Relaxed structures: SrS2

In SrS2, one S atom in 16 was replaced by N, P or Cl. All runs used one cell of 24 atoms, in which the atoms and the lattice relaxed.

SrS2 (C2/c), relaxed in HISS:
{"group": "C2/c", "cell": {"a": 9.051, "b": 4.547, "c": 8.451, "beta": 118.46}, "sites": [["S", "8f", 0.1607, 0.3623, 0.522], ["Sr", "4e", 0, 0.1378, 0.75]]}

N substituting for S in SrS2 (C2/c), 1 in 16, spin-polarized, relaxed in r2SCAN:
24
Lattice="-5.019 0.0295 -7.4325 0.0262 -9.0926 0.018 -3.9826 4.543 7.3682" pbc="T T T"
Sr -5.993 -5.106 -5.579
S -3.791 -8.398 -3.892
S -3.858 -3.907 -3.876
S -5.633 -7.391 -3.586
S -5.645 -2.833 -3.501
Sr -3.255 -1.54 -2.003
Sr -7.969 0.621 -1.905
Sr -3.505 -6.166 -1.835
S -1.343 -7.435 -0.169
S -5.852 -5.126 -0.183
S -1.308 -2.872 -0.179
S -5.815 -0.594 -0.236
S -7.646 -1.622 0.09
S -7.672 2.898 0.133
S -3.13 -3.893 0.152
S -3.177 0.62 0.186
Sr -5.493 -2.825 1.763
Sr -1.001 -0.622 1.865
Sr -5.52 1.717 1.86
S -3.364 -1.712 3.51
S -3.515 2.972 3.502
S -5.135 -0.598 3.853
N -4.987 3.591 3.979
Sr -3.1 -4.018 5.496

N substituting for S in SrS2 (C2/c), 1 in 16, spin-polarized, relaxed in PBEsol:
24
Lattice="-4.9311 0.0438 -7.4089 0.04 -8.9479 0.0262 -3.8677 4.4703 7.3052" pbc="T T T"
Sr -5.857 -4.986 -5.576
S -3.701 -8.257 -3.879
S -3.762 -3.857 -3.86
S -5.538 -7.214 -3.568
S -5.544 -2.751 -3.49
Sr -3.165 -1.514 -2.012
Sr -7.798 0.603 -1.917
Sr -3.422 -6.079 -1.826
S -5.648 -0.556 -0.284
S -1.281 -7.296 -0.175
S -5.699 -5.004 -0.212
S -1.264 -2.796 -0.179
S -7.481 -1.604 0.053
S -7.524 2.839 0.11
S -3.076 -3.857 0.165
S -3.129 0.595 0.185
Sr -5.36 -2.737 1.726
Sr -5.396 1.721 1.814
Sr -0.976 -0.582 1.858
S -3.382 2.882 3.443
S -3.253 -1.709 3.478
S -5.016 -0.553 3.811
N -4.835 3.495 3.954
Sr -2.997 -3.99 5.452

N substituting for S in SrS2 (C2/c), 1 in 16, spin-polarized, relaxed in HSE06:
24
Lattice="-4.9968 0.0469 -7.4524 0.03 -9.1109 0.0365 -3.9711 4.5388 7.3814" pbc="T T T"
Sr -5.963 -5.099 -5.584
S -3.756 -8.402 -3.884
S -3.843 -3.907 -3.868
S -5.591 -7.405 -3.594
S -5.62 -2.826 -3.516
Sr -3.227 -1.54 -2.01
Sr -7.942 0.634 -1.912
Sr -3.486 -6.171 -1.824
S -5.829 -5.13 -0.156
S -1.31 -2.882 -0.157
S -5.803 -0.574 -0.234
S -1.336 -7.447 -0.146
S -7.623 -1.608 0.073
S -7.644 2.909 0.123
S -3.121 -3.907 0.168
S -3.162 0.62 0.173
Sr -5.48 -2.789 1.743
Sr -1 -0.628 1.871
Sr -5.498 1.726 1.874
S -3.361 -1.726 3.529
S -3.49 2.952 3.527
S -5.118 -0.603 3.858
N -4.961 3.543 4.016
Sr -3.092 -4.042 5.516

N substituting for S in SrS2 (C2/c), 1 in 16, spin-polarized, relaxed in HISS:
24
Lattice="-5.0021 0.0383 -7.4173 0.0214 -9.0815 0.0319 -3.9622 4.5241 7.343" pbc="T T T"
Sr -5.977 -5.097 -5.559
S -3.773 -8.38 -3.869
S -3.856 -3.894 -3.851
S -5.594 -7.396 -3.584
S -5.621 -2.831 -3.507
Sr -3.236 -1.538 -2.001
Sr -7.942 0.63 -1.909
Sr -3.494 -6.15 -1.822
S -5.837 -5.127 -0.156
S -1.317 -2.881 -0.154
S -5.813 -0.587 -0.227
S -1.349 -7.427 -0.142
S -3.118 -3.885 0.149
S -7.617 -1.611 0.068
S -7.632 2.902 0.113
S -3.154 0.623 0.162
Sr -5.478 -2.801 1.738
Sr -0.999 -0.632 1.859
Sr -5.492 1.71 1.864
S -3.364 -1.711 3.512
S -3.49 2.947 3.512
S -5.112 -0.612 3.832
N -4.96 3.536 3.979
Sr -3.091 -4.019 5.484

P substituting for S in SrS2 (C2/c), 1 in 16, spin-polarized, relaxed in r2SCAN:
24
Lattice="-5.06 -0.01 -7.447 -0.0075 -9.1433 -0.0071 -4.0592 4.5742 7.4352" pbc="T T T"
Sr -6.07 -5.211 -5.599
Sr -6.061 -0.631 -5.606
S -3.915 -3.973 -3.904
S -3.871 0.565 -3.89
S -5.697 -7.504 -3.597
S -5.731 -2.931 -3.581
Sr -3.549 -6.262 -1.873
Sr -8.075 -3.917 -1.859
Sr -3.623 -1.688 -1.851
S -1.386 -7.479 -0.169
S -5.923 -5.2 -0.171
S -1.386 -2.903 -0.209
S -5.95 -0.622 -0.181
S -7.742 2.909 0.139
S -3.189 -3.951 0.171
S -7.768 -1.649 0.162
S -3.194 0.625 0.18
Sr -5.588 -2.881 1.842
Sr -5.593 1.659 1.866
S -3.418 -6.207 3.5
S -3.404 -1.654 3.523
S -5.215 -0.62 3.893
P -5.195 3.921 3.993
Sr -3.038 0.642 5.55

P substituting for S in SrS2 (C2/c), 1 in 16, spin-polarized, relaxed in PBEsol:
24
Lattice="-4.9472 0.0062 -7.4836 0.0179 -8.9351 -0.0047 -3.933 4.4792 7.4376" pbc="T T T"
Sr -5.918 -5.058 -5.611
Sr -5.908 -0.598 -5.647
S -3.7 0.476 -3.954
S -3.784 -3.875 -3.912
S -5.522 -7.339 -3.642
S -5.598 -2.811 -3.583
Sr -3.423 -6.159 -1.91
Sr -7.868 -3.828 -1.855
Sr -3.516 -1.665 -1.82
S -1.3 -7.272 -0.162
S -5.719 -5.054 -0.242
S -1.314 -2.837 -0.217
S -5.76 -0.535 -0.21
S -7.574 -1.589 0.146
S -7.561 2.829 0.11
S -3.116 -3.913 0.165
S -3.129 0.603 0.202
Sr -5.414 -2.786 1.776
Sr -5.438 1.7 1.843
S -3.315 -6.015 3.527
S -3.285 -1.671 3.51
S -5.071 -0.569 3.862
P -5.111 -4.984 3.991
Sr -2.93 0.622 5.537

P substituting for S in SrS2 (C2/c), 1 in 16, spin-polarized, relaxed in HSE06:
24
Lattice="-5.0315 -0.0095 -7.4519 -0.0155 -9.1639 -0.0009 -4.0495 4.5759 7.4487" pbc="T T T"
Sr -6.046 -5.226 -5.598
Sr -6.032 -0.633 -5.606
S -3.903 -3.99 -3.895
S -3.85 0.571 -3.88
S -5.675 -7.525 -3.598
S -5.706 -2.94 -3.587
Sr -3.541 -6.277 -1.863
Sr -8.043 -3.927 -1.857
Sr -3.606 -1.699 -1.853
S -1.391 -7.501 -0.156
S -1.384 -2.91 -0.193
S -5.929 -0.629 -0.165
S -5.908 -5.214 -0.142
S -7.71 2.912 0.138
S -3.178 -3.96 0.17
S -7.739 -1.66 0.161
S -3.182 0.621 0.171
Sr -5.569 -2.881 1.856
Sr -5.578 1.65 1.88
S -3.414 -6.238 3.523
S -3.395 -1.657 3.543
S -5.201 -0.627 3.902
P -5.176 3.925 3.987
Sr -3.034 0.637 5.564

P substituting for S in SrS2 (C2/c), 1 in 16, spin-polarized, relaxed in HISS:
24
Lattice="-5.0418 -0.0101 -7.4086 -0.0157 -9.1489 -0.0016 -4.0456 4.5689 7.3976" pbc="T T T"
Sr -6.044 -0.635 -5.575
S -3.915 -3.981 -3.875
S -3.873 0.591 -3.854
S -5.684 -7.512 -3.578
S -5.706 -2.942 -3.574
Sr -3.547 -6.255 -1.852
Sr -8.046 -3.917 -1.859
Sr -3.609 -1.69 -1.852
S -1.397 -7.497 -0.157
S -1.39 -2.908 -0.187
S -5.94 -0.637 -0.169
S -5.919 -5.21 -0.136
S -7.738 -1.656 0.15
S -7.709 2.914 0.133
S -3.176 -3.942 0.162
S -3.178 0.622 0.157
Sr -1.018 -5.214 1.839
Sr -5.572 -2.88 1.846
Sr -5.576 1.63 1.86
S -3.407 -6.231 3.501
S -3.397 -1.642 3.523
S -5.196 -0.633 3.872
P -5.167 3.9 3.945
Sr -3.033 0.643 5.529

Cl substituting for S in SrS2 (C2/c), 1 in 16, spin-polarized, relaxed in r2SCAN:
24
Lattice="-5.0317 0.0586 -7.3712 0.0981 -9.0917 0.0065 -4.2062 4.584 7.4293" pbc="T T T"
Sr -5.943 -5.078 -5.597
S -3.849 -8.343 -3.849
S -3.836 -3.839 -3.843
S -5.69 -2.852 -3.517
S -5.927 1.781 -3.446
Sr -3.52 -6.129 -1.828
Sr -3.632 -1.551 -1.817
Sr -8.168 0.691 -1.753
S -1.287 -7.452 -0.228
S -1.365 -2.823 -0.221
S -5.906 -5.122 -0.095
S -5.975 -0.554 -0.113
S -3.173 -3.851 0.214
S -7.787 -1.615 0.202
S -3.223 0.671 0.189
S -7.828 2.957 0.296
Sr -5.663 -2.835 1.896
Sr -1.058 -0.596 1.874
Sr -5.529 1.73 1.951
S -2.934 -6.352 3.521
S -3.478 -1.652 3.567
S -5.281 -0.592 3.931
Cl -5.576 4.039 3.929
Sr -3.05 -4.019 5.515

Cl substituting for S in SrS2 (C2/c), 1 in 16, spin-polarized, relaxed in PBEsol:
24
Lattice="-4.9229 0.0623 -7.3165 0.1183 -8.9726 -0.0033 -4.1049 4.5424 7.3645" pbc="T T T"
Sr -5.805 -4.989 -5.561
Sr -5.936 -0.502 -5.458
S -3.698 -8.252 -3.819
S -3.721 -3.799 -3.824
S -5.573 -2.791 -3.492
S -5.814 1.78 -3.444
Sr -3.435 -6.063 -1.826
Sr -3.538 -1.541 -1.806
Sr -7.979 0.687 -1.75
S -1.218 -7.327 -0.253
S -1.301 -2.762 -0.229
S -5.734 -5.022 -0.122
S -5.81 -0.513 -0.136
S -3.109 -3.811 0.212
S -7.623 -1.592 0.201
S -3.163 0.646 0.2
S -7.672 2.914 0.296
Sr -5.507 -2.764 1.858
Sr -5.405 1.729 1.916
S -2.873 -6.247 3.496
S -3.363 -1.629 3.527
S -5.167 -0.554 3.891
Cl -5.434 4.006 3.872
Sr -2.959 -3.956 5.473
